Tetragonal LuPb2AsS6 from first principles

This crystal was derived from LuPb2VO6 (P4/mmm; itself made from PbZrO3 by substitution) by replacing V by As, then replacing O by S.

Structure relaxed by r2SCAN in the program VASP. Relaxed separately: PBEsol (VASP) and the machine-learned potential SevenNet-0.

Computing times, on virtual CPUs of a shared server
Method | k-points | One run
r2SCAN (VASP) | 7×7×4 | 3.1 min on 4 CPUs
PBEsol (VASP) | 7×7×4 | 3.1 min on 2 CPUs
revTPSS (VASP) | 7×7×4 | 14 min on 2 CPUs
SevenNet-0 | n/a | under 1 s on 1 CPU
One run is the wall time to compute the 10-atom cell from scratch, at fixed geometry with those k-points, plus any analysis of its bands, orbitals and charges, which differs between methods.

A machine-learned potential finds that this structure, once disturbed, distorts and gains at least 288 meV per atom. The density of states is a broadened average over interpolated bands, and can be 20% or more from the value at the Fermi level itself. The formation energy's elemental references include the S8 molecule.

{"space_group": "P4/mmm (No. 123)", "abc_angstrom": [4.969, 4.969, 9.976], "angles": [90, 90, 90], "sites": [["S", "2g", 0, 0, 0.2378], ["S", "2f", 0, 0.5, 0], ["S", "2e", 0, 0.5, 0.5], ["As", "1a", 0, 0, 0], ["Lu", "1b", 0, 0, 0.5], ["Pb", "2h", 0.5, 0.5, 0.2056]]}

Formation energy (eV/atom): r2SCAN gives −0.460, PBEsol gives −0.373, SevenNet-0 gives −0.441
Volume per atom (Å³): r2SCAN gives 24.63, PBEsol gives 23.87, SevenNet-0 gives 24.53
Density of states at E_F (states/eV per atom): r2SCAN gives 0.70, PBEsol gives 0.68

It has no band gap in r2SCAN, and the states at the Fermi level are mainly S p.

At 0 K, SevenNet-0 finds it unstable, with imaginary vibration at the zone centre (down to 232i cm⁻¹).